Relaxed structures: HfTiO4

Biaxial strain was applied to HfTiO4 in the (100) plane. Positive strain is tensile. Indices refer to the conventional cell of the ordered crystal (Pmc21). The atoms and the rest of the lattice relaxed, so that the only stress is the imposed one.

HfTiO4 (Pmc21), relaxed in AM05 (VASP):
{"group": "Pmc2_1", "cell": {"a": 3.864, "b": 9.284, "c": 6.16}, "sites": [["Hf", "2a", 0, 0.1228, 0.0025], ["O", "2a", 0, 0.0182, 0.2704], ["O", "2a", 0, 0.3503, 0.0088], ["O", "2b", 0.5, 0.1852, 0.9738], ["O", "2b", 0.5, 0.4987, 0.7483], ["Ti", "2b", 0.5, 0.3968, 0.9961]]}

HfTiO4 (Pmc21), -1.5% biaxial strain in the (100) plane, relaxed in r2SCAN (our DFT code):
{"group": "Pmc2_1", "cell": {"a": 3.876, "b": 9.191, "c": 6.042}, "sites": [["Hf", "2a", 0, 0.1213, 0.0283], ["O", "2a", 0, 0.0423, 0.3226], ["O", "2a", 0, 0.3505, 0.9919], ["O", "2b", 0.5, 0.1809, 0.9821], ["O", "2b", 0.5, 0.481, 0.7049], ["Ti", "2b", 0.5, 0.3948, 0.9701]]}

HfTiO4 (Pmc21), -1.5% biaxial strain in the (100) plane, relaxed in PBEsol (our DFT code):
{"group": "Pmc2_1", "cell": {"a": 3.865, "b": 9.18, "c": 6.034}, "sites": [["Hf", "2a", 0, 0.1212, 0.0257], ["O", "2a", 0, 0.0423, 0.32], ["O", "2a", 0, 0.3504, 0.9942], ["O", "2b", 0.5, 0.1806, 0.9768], ["O", "2b", 0.5, 0.4842, 0.7106], ["Ti", "2b", 0.5, 0.3943, 0.9727]]}

HfTiO4 (Pmc21), -0.75% biaxial strain in the (100) plane, relaxed in r2SCAN (our DFT code):
{"group": "Pmc2_1", "cell": {"a": 3.87, "b": 9.261, "c": 6.088}, "sites": [["Hf", "2a", 0, 0.1217, 0.0165], ["O", "2a", 0, 0.0354, 0.3031], ["O", "2a", 0, 0.3505, 0.0001], ["O", "2b", 0.5, 0.1829, 0.9734], ["O", "2b", 0.5, 0.49, 0.7255], ["Ti", "2b", 0.5, 0.3956, 0.9814]]}

HfTiO4 (Pmc21), -0.75% biaxial strain in the (100) plane, relaxed in PBEsol (our DFT code):
{"group": "Pmc2_1", "cell": {"a": 3.858, "b": 9.25, "c": 6.08}, "sites": [["Hf", "2a", 0, 0.1219, 0.0141], ["O", "2a", 0, 0.0348, 0.3], ["O", "2a", 0, 0.3506, 0.0027], ["O", "2b", 0.5, 0.1831, 0.9686], ["O", "2b", 0.5, 0.4927, 0.7308], ["Ti", "2b", 0.5, 0.3953, 0.9839]]}

HfTiO4 (Pmc21), +0.75% biaxial strain in the (100) plane, relaxed in r2SCAN (our DFT code):
{"group": "Pmc2_1", "cell": {"a": 3.848, "b": 9.401, "c": 6.18}, "sites": [["Hf", "2a", 0, 0.1231, 0.9954], ["O", "2a", 0, 0.0145, 0.2589], ["O", "2a", 0, 0.3504, 0.0194], ["O", "2b", 0.5, 0.1888, 0.9649], ["O", "2b", 0.5, 0.4999, 0.7583], ["Ti", "2b", 0.5, 0.3981, 0.0031]]}

HfTiO4 (Pmc21), +0.75% biaxial strain in the (100) plane, relaxed in PBEsol (our DFT code):
{"group": "Pmc2_1", "cell": {"a": 3.836, "b": 9.39, "c": 6.172}, "sites": [["Hf", "2a", 0, 0.1232, 0.9957], ["O", "2a", 0, 0.0141, 0.2588], ["O", "2a", 0, 0.3504, 0.0204], ["O", "2b", 0.5, 0.189, 0.9633], ["O", "2b", 0.5, 0.5, 0.2586], ["Ti", "2b", 0.5, 0.398, 0.0032]]}

HfTiO4 (Pmc21), +1.5% biaxial strain in the (100) plane, relaxed in r2SCAN (our DFT code):
{"group": "Pmc2_1", "cell": {"a": 3.831, "b": 9.471, "c": 6.226}, "sites": [["Hf", "2a", 0, 0.1224, 0.9935], ["O", "2a", 0, 0.0091, 0.2511], ["O", "2a", 0, 0.3496, 0.0218], ["O", "2b", 0.5, 0.1899, 0.9676], ["O", "2b", 0.5, 0.4992, 0.7604], ["Ti", "2b", 0.5, 0.399, 0.0055]]}

HfTiO4 (Pmc21), +1.5% biaxial strain in the (100) plane, relaxed in PBEsol (our DFT code):
{"group": "Pmc2_1", "cell": {"a": 3.822, "b": 9.46, "c": 6.218}, "sites": [["Hf", "2a", 0, 0.1224, 0.9948], ["O", "2a", 0, 0.0089, 0.2526], ["O", "2a", 0, 0.3497, 0.0203], ["O", "2b", 0.5, 0.19, 0.9688], ["O", "2b", 0.5, 0.4993, 0.759], ["Ti", "2b", 0.5, 0.399, 0.0045]]}

HfTiO4 (Pmc21), +1.5% biaxial strain in the (100) plane, relaxed in AM05 (VASP):
{"group": "Pmc2_1", "cell": {"a": 3.83, "b": 9.426, "c": 6.254}, "sites": [["Hf", "2a", 0, 0.1213, 0.9952], ["O", "2a", 0, 0.0055, 0.2495], ["O", "2a", 0, 0.3484, 0.016], ["O", "2b", 0.5, 0.188, 0.9769], ["O", "2b", 0.5, 0.4997, 0.758], ["Ti", "2b", 0.5, 0.3987, 0.0043]]}

HfTiO4 (Pmc21), +1.5% biaxial strain in the (100) plane, other dimensions held, relaxed in r2SCAN (our DFT code):
{"group": "Pmc2_1", "cell": {"a": 3.86, "b": 9.471, "c": 6.226}, "sites": [["Hf", "2a", 0, 0.1227, 0.9973], ["O", "2a", 0, 0.0039, 0.2506], ["O", "2a", 0, 0.3505, 0.0091], ["O", "2b", 0.5, 0.1892, 0.9864], ["O", "2b", 0.5, 0.4996, 0.7543], ["Ti", "2b", 0.5, 0.399, 0.0022]]}

HfTiO4 (Pmc21), +1.5% biaxial strain in the (100) plane, other dimensions held, relaxed in PBEsol (our DFT code):
{"group": "Pmc2_1", "cell": {"a": 3.848, "b": 9.46, "c": 6.218}, "sites": [["Hf", "2a", 0, 0.1227, 0.9972], ["O", "2a", 0, 0.0044, 0.2509], ["O", "2a", 0, 0.3504, 0.0107], ["O", "2b", 0.5, 0.1894, 0.9838], ["O", "2b", 0.5, 0.4997, 0.755], ["Ti", "2b", 0.5, 0.399, 0.0025]]}
